Trigonal HfSnNO from first principles

This crystal was built from HfTiNO (R3m; itself made from TiN by substitution) by replacing Ti by Sn.

Method
PBEsol: plane-wave DFT (VASP), gave the structure
MACE-MPA-0: machine-learned potential, relaxed for itself

Computing times, on virtual CPUs of a shared server
Method | k-points | One run
PBEsol (VASP) | 13×13×13 | 3.2 min on 2 CPUs
LAK (VASP) | 13×13×13 | 13 min on 2 CPUs
MACE-MPA-0 | n/a | under 1 s on 1 CPU
One run is the wall time to compute the 4-atom cell from scratch, at fixed geometry with those k-points, plus any analysis of its bands, orbitals and charges, which differs between methods.

An atom moved by 0.9 Å as the cell relaxed, so its bonds may not be those that it was built with. The cell's proportions changed by 35% as it relaxed. A machine-learned potential finds that this structure, once disturbed, distorts and gains at least 141 meV per atom. The density of states is a broadened average over interpolated bands, and can be 20% or more from the value at the Fermi level itself.

Structure
Trigonal, R3m (No. 160, hexagonal axes), with a = 3.204 Å, c = 21.118 Å
N 3a (0, 0, 0.2241)
O 3a (0, 0, 0.7902)
Sn 3a (0, 0, 0.9815)
Hf 3a (0, 0, 0.5043)

Properties
Property | PBEsol | MACE-MPA-0
Formation energy (eV/atom) | −1.651 | n/a
Volume per atom (Å³) | 15.65 | 18.45
Density of states at E_F (states/eV per atom) | 0.12 | n/a

It has no band gap in PBEsol.

Stability
At 0 K, MACE-MPA-0 finds it unstable, with imaginary vibration at the zone centre (down to 67i cm⁻¹).